Relaxed structures: NiSi

In NiSi, every Si atom was replaced by Ge or Ta. Each began in the structure of NiSi, and the atoms and the lattice relaxed within its symmetry.

NiSi (P4/nmm), relaxed in OFR2 (VASP):
{"group": "P4/nmm", "origin": 2, "cell": {"a": 3.129, "c": 4.646}, "sites": [["Ni", "2c", 0.25, 0.25, 0.8432], ["Si", "2c", 0.25, 0.25, 0.3427]]}

NiSi (P4/nmm), relaxed in LAK (VASP):
{"group": "P4/nmm", "origin": 2, "cell": {"a": 3.145, "c": 4.71}, "sites": [["Ni", "2c", 0.25, 0.25, 0.8441], ["Si", "2c", 0.25, 0.25, 0.3467]]}

NiGe (P4/nmm), relaxed in LDA (VASP):
{"group": "P4/nmm", "origin": 2, "cell": {"a": 3.253, "c": 4.754}, "sites": [["Ge", "2c", 0.25, 0.25, 0.3316], ["Ni", "2c", 0.25, 0.25, 0.8432]]}

NiGe (P4/nmm), relaxed in OFR2 (VASP):
{"group": "P4/nmm", "origin": 2, "cell": {"a": 3.29, "c": 4.756}, "sites": [["Ge", "2c", 0.25, 0.25, 0.3323], ["Ni", "2c", 0.25, 0.25, 0.8415]]}

NiGe (P4/nmm), relaxed in LAK (VASP):
{"group": "P4/nmm", "origin": 2, "cell": {"a": 3.338, "c": 4.836}, "sites": [["Ge", "2c", 0.25, 0.25, 0.3364], ["Ni", "2c", 0.25, 0.25, 0.8444]]}

NiTa (P4/nmm), relaxed in OFR2 (VASP):
{"group": "P4/nmm", "origin": 2, "cell": {"a": 3.13, "c": 5.762}, "sites": [["Ni", "2c", 0.25, 0.25, 0.8847], ["Ta", "2c", 0.25, 0.25, 0.3402]]}

NiTa (P4/nmm), relaxed in LAK (VASP):
{"group": "P4/nmm", "origin": 2, "cell": {"a": 3.181, "c": 5.902}, "sites": [["Ni", "2c", 0.25, 0.25, 0.8843], ["Ta", "2c", 0.25, 0.25, 0.3409]]}

NiGe (P4/nmm), held on the lattice of NiSi, relaxed in r2SCAN (our DFT code):
{"group": "P4/nmm", "origin": 2, "cell": {"a": 3.121, "c": 4.663}, "sites": [["Ge", "2c", 0.25, 0.25, 0.3378], ["Ni", "2c", 0.25, 0.25, 0.8476]]}

NiGe (P4/nmm), held on the lattice of NiSi, relaxed in PBEsol (our DFT code):
{"group": "P4/nmm", "origin": 2, "cell": {"a": 3.115, "c": 4.672}, "sites": [["Ge", "2c", 0.25, 0.25, 0.3376], ["Ni", "2c", 0.25, 0.25, 0.8481]]}

NiGe (P4/nmm), held on the lattice of NiSi, relaxed in LDA (VASP):
{"group": "P4/nmm", "origin": 2, "cell": {"a": 3.099, "c": 4.639}, "sites": [["Ge", "2c", 0.25, 0.25, 0.3359], ["Ni", "2c", 0.25, 0.25, 0.8479]]}

NiGe (P4/nmm), held on the lattice of NiSi, relaxed in OFR2 (VASP):
{"group": "P4/nmm", "origin": 2, "cell": {"a": 3.129, "c": 4.646}, "sites": [["Ge", "2c", 0.25, 0.25, 0.337], ["Ni", "2c", 0.25, 0.25, 0.8469]]}

NiGe (P4/nmm), held on the lattice of NiSi, relaxed in LAK (VASP):
{"group": "P4/nmm", "origin": 2, "cell": {"a": 3.145, "c": 4.71}, "sites": [["Ge", "2c", 0.25, 0.25, 0.3399], ["Ni", "2c", 0.25, 0.25, 0.8485]]}

NiGe (P4/nmm), held on the lattice of NiSi, relaxed in HSE06 (our DFT code):
{"group": "P4/nmm", "origin": 2, "cell": {"a": 3.119, "c": 4.662}, "sites": [["Ge", "2c", 0.25, 0.25, 0.3373], ["Ni", "2c", 0.25, 0.25, 0.8481]]}
